Hf2Nb3N5 (I4/mmm)

This crystal was modelled from Hf2Ti3N5 (I4/mmm; itself made from TiN by substitution) by replacing Ti by Zr, then replacing Zr by Nb.

PBEsol: plane-wave DFT (VASP), gave the structure
SevenNet-0: machine-learned potential, relaxed for itself

Computing times, on virtual CPUs of a shared server
Method | k-points | One run
PBEsol (VASP) | 10×10×10 | 2.9 min on 2 CPUs
SCAN (VASP) | 10×10×10 | 3.7 min on 4 CPUs
SevenNet-0 | n/a | under 1 s on 1 CPU
One run is the wall time to compute the 10-atom cell from scratch, at fixed geometry with those k-points, plus any analysis of its bands, orbitals and charges, which differs between methods.

A machine-learned potential finds that this structure, once disturbed, distorts and gains at least 8 meV per atom. The density of states is a broadened average over interpolated bands, and can be 20% or more from the value at the Fermi level itself.

Method | Formation energy (eV/atom) | Volume per atom (Å³) | Bulk modulus (GPa) | Density of states at E_F (states/eV per atom)
PBEsol | −1.544 | 10.86 | n/a | 0.40
SevenNet-0 | −1.339 | 11.38 | 291 | n/a

It has no band gap in PBEsol, and the states at the Fermi level are mainly Nb d. Local-orbital LDA in the program SIESTA disagrees on the formation energy, giving −1.963 eV/atom.

At 0 K, SevenNet-0 finds it unstable, with imaginary vibration at the zone centre (down to 35i cm⁻¹).

The crystal is tetragonal (I4/mmm). Its primitive cell in JSON:
{"lattice_angstrom": [[0.0, -3.1171, 0.0], [-3.1171, 0.0, 0.0], [1.5585, -1.5585, -11.1754]], "species": ["N", "N", "N", "N", "N", "Nb", "Nb", "Nb", "Hf", "Hf"], "fractional": [[0.6962, 0.3038, 0.6076], [0.1027, 0.8973, 0.7946], [0.5, 0.5, 0.0], [0.8973, 0.1027, 0.2054], [0.3038, 0.6962, 0.3924], [0.7941, 0.2059, 0.4118], [0.2059, 0.7941, 0.5882], [0.0, 0.0, 0.0], [0.5973, 0.4027, 0.8055], [0.4027, 0.5973, 0.1945]]}